Relaxed structures: TaC

Biaxial strain was applied to TaC in the (001) plane. Positive strain is tensile. The atoms and the rest of the lattice relaxed, so that the only stress is the imposed one.

TaC (Fm-3m), -1.6% biaxial strain in the (001) plane, relaxed in PBEsol (our DFT code):
{"group": "I4/mmm", "cell": {"a": 3.089, "c": 4.468}, "sites": [["C", "2b", 0, 0, 0.5], ["Ta", "2a", 0, 0, 0]]}

TaC (Fm-3m), -0.8% biaxial strain in the (001) plane, relaxed in PBEsol (our DFT code):
{"group": "I4/mmm", "cell": {"a": 3.114, "c": 4.455}, "sites": [["C", "2b", 0, 0, 0.5], ["Ta", "2a", 0, 0, 0]]}

TaC (Fm-3m), +0.8% biaxial strain in the (001) plane, relaxed in PBEsol (our DFT code):
{"group": "I4/mmm", "cell": {"a": 3.165, "c": 4.427}, "sites": [["C", "2b", 0, 0, 0.5], ["Ta", "2a", 0, 0, 0]]}

TaC (Fm-3m), +0.8% biaxial strain in the (001) plane, relaxed in PBE (GPAW):
{"group": "I4/mmm", "cell": {"a": 3.191, "c": 4.464}, "sites": [["C", "2b", 0, 0, 0.5], ["Ta", "2a", 0, 0, 0]]}

TaC (Fm-3m), +1.6% biaxial strain in the (001) plane, relaxed in PBEsol (our DFT code):
{"group": "I4/mmm", "cell": {"a": 3.19, "c": 4.416}, "sites": [["C", "2b", 0, 0, 0.5], ["Ta", "2a", 0, 0, 0]]}

TaC (Fm-3m), +1.6% biaxial strain in the (001) plane, relaxed in PBE (GPAW):
{"group": "I4/mmm", "cell": {"a": 3.217, "c": 4.453}, "sites": [["C", "2b", 0, 0, 0.5], ["Ta", "2a", 0, 0, 0]]}

TaC (Fm-3m), +1.6% biaxial strain in the (001) plane, other dimensions held, relaxed in PBEsol (our DFT code):
{"group": "I4/mmm", "cell": {"a": 3.19, "c": 4.44}, "sites": [["C", "2b", 0, 0, 0.5], ["Ta", "2a", 0, 0, 0]]}

TaC (Fm-3m), +1.6% biaxial strain in the (001) plane, other dimensions held, relaxed in PBE (GPAW):
{"group": "I4/mmm", "cell": {"a": 3.217, "c": 4.477}, "sites": [["C", "2b", 0, 0, 0.5], ["Ta", "2a", 0, 0, 0]]}
